Relaxed structures: WMoO6

In WMoO6, one Mo atom in 4 was replaced by V, Nb or Ta. All runs used one cell of 32 atoms, in which the atoms and the lattice relaxed.

Nb substituting for Mo in WMoO6 (P4mm), 1 in 4, relaxed in PBE (Quantum ESPRESSO):
{"group": "I4mm", "cell": {"a": 10.683, "c": 8.163}, "sites": [["Mo", "2a", 0, 0, 0.5377], ["Mo", "4b", 0, 0.5, 0.0372], ["Nb", "2a", 0, 0, 0.046], ["O", "2a", 0, 0, 0.2616], ["O", "2a", 0, 0, 0.7478], ["O", "4b", 0, 0.5, 0.2466], ["O", "8c", 0.1252, 0.1252, 0.5043], ["O", "8c", 0.1287, 0.1287, 0.9995], ["O", "8c", 0.2487, 0.2487, 0.2482], ["O", "16e", 0.1234, 0.3749, 0.498], ["W", "8c", 0.2499, 0.2499, 0.9618]]}

Ta substituting for Mo in WMoO6 (P4mm), 1 in 4, relaxed in PBE (Quantum ESPRESSO):
{"group": "I4mm", "cell": {"a": 10.692, "c": 8.109}, "sites": [["Mo", "2a", 0, 0, 0.5349], ["Mo", "4b", 0, 0.5, 0.0368], ["O", "2a", 0, 0, 0.2633], ["O", "2a", 0, 0, 0.7479], ["O", "4b", 0, 0.5, 0.2477], ["O", "8c", 0.1255, 0.1255, 0.5048], ["O", "8c", 0.1283, 0.1283, 0.9984], ["O", "8c", 0.2483, 0.2483, 0.2476], ["O", "16e", 0.1235, 0.375, 0.4983], ["Ta", "2a", 0, 0, 0.0432], ["W", "8c", 0.2498, 0.2498, 0.9629]]}
